Crystal record: IrCo2Ga (F-43m)

The starting structure is a calculated one from the Alexandria database (agm005117221).

Method
r2SCAN: meta-GGA DFT (our DFT code), gave the structure
HSE06: hybrid DFT (our DFT code), at the r2SCAN geometry
PBEsol: plane-wave DFT (our DFT code), relaxed for itself
PBEsol+SOC: plane-wave DFT (VASP), at the r2SCAN geometry

Computing times, on virtual CPUs of a shared AMD EPYC server
Method | k-points | One run
r2SCAN (our DFT code) | 12×12×12 | 1.8 min on 1 CPU
r2SCAN (VASP) | 12×12×12 | not given
PBEsol (our DFT code) | 12×12×12 | 78 s on 1 CPU
PBEsol+SOC (VASP) | 12×12×12 | not given
r2SCAN+rVV10 (our DFT code) | 12×12×12 | 65 s on 1 CPU
OFR2 (VASP) | 12×12×12 | not given
HSE06 (our DFT code) | 11×11×11 | 64 s on 12 CPUs
HSE12s (our DFT code) | 11×11×11 | 88 s on 12 CPUs
PBEsol+DMFT (w2dynamics) | 10×10×10 | not given
One run is the wall time to compute the 4-atom cell from scratch, at fixed geometry with those k-points, plus any analysis of its bands, orbitals and charges, which differs between methods. DMFT's k-points and times are for primitive cells, which can have fewer atoms, and one run covers its bands and all the iterations of its loop.

r2SCAN tends to overstate a metal's moments. HSE06 tends to make a metal's bands too wide and its moments too large, so a GGA is often nearer to measurement. The density of states is a broadened average over interpolated bands, and can be 20% or more from the value at the Fermi level itself. The spins were started parallel, and another order may lie lower.

Properties
Property | r2SCAN | HSE06 | PBEsol | PBEsol+SOC
Formation energy (eV/atom) | −0.157 | n/a | −0.091 | n/a
Spin moment per atom (μB) | 0.95 | 0.87 | 0.85 | 0.85
Volume per atom (Å³) | 12.54 | n/a | 12.24 | n/a
Bulk modulus (GPa) | n/a | n/a | 233 | n/a
Density of states at E_F (states/eV per atom) | 0.82 | 0.36 | 1.16 | 1.21
Shear modulus (GPa) | n/a | n/a | 48 | n/a

It has no band gap in r2SCAN, and the states at the Fermi level are mainly Co d. It has none in HSE06 or HSE12s either. Dynamical mean-field theory (PBEsol+DMFT in w2dynamics; U = 7.3 eV and J = 0.88 eV on Co d) describes the paramagnet at 600 K. Such results depend on U and J. The paramagnet is a metal whose quasiparticles are damped, so its mass enhancement is rough. It has a mass enhancement of 6.6 and unscreened d moments of up to 1.8 μB.

Stability
At 0 K, PBEsol finds no imaginary vibration at the zone centre, though the machine-learned potential MACE-MPA-0 finds a vibration that is very soft or unstable.

Structure
data_IrCo2Ga
_symmetry_space_group_name_H-M 'F-43m'
_symmetry_Int_Tables_number 216
_cell_length_a 5.855
_cell_length_b 5.855
_cell_length_c 5.855
_cell_angle_alpha 90
_cell_angle_beta 90
_cell_angle_gamma 90
loop_
_atom_site_label
_atom_site_fract_x
_atom_site_fract_y
_atom_site_fract_z
Co1 0 0 0
Co2 0.25 0.25 0.25
Ga1 0.25 0.25 0.75
Ir1 0 0 0.5